Relaxed structures: Zr

In pure Zr, every Zr atom was replaced by Ti or Hf. Each began in the structure of Zr, and the atoms and the lattice relaxed within its symmetry.

Zr (Fm-3m), relaxed in optB88-vdW (VASP):
{"group": "Fm-3m", "cell": {"a": 4.509}, "sites": [["Zr", "4a", 0, 0, 0]]}

Hf (Fm-3m), relaxed in optB88-vdW (VASP):
{"group": "Fm-3m", "cell": {"a": 4.455}, "sites": [["Hf", "4a", 0, 0, 0]]}
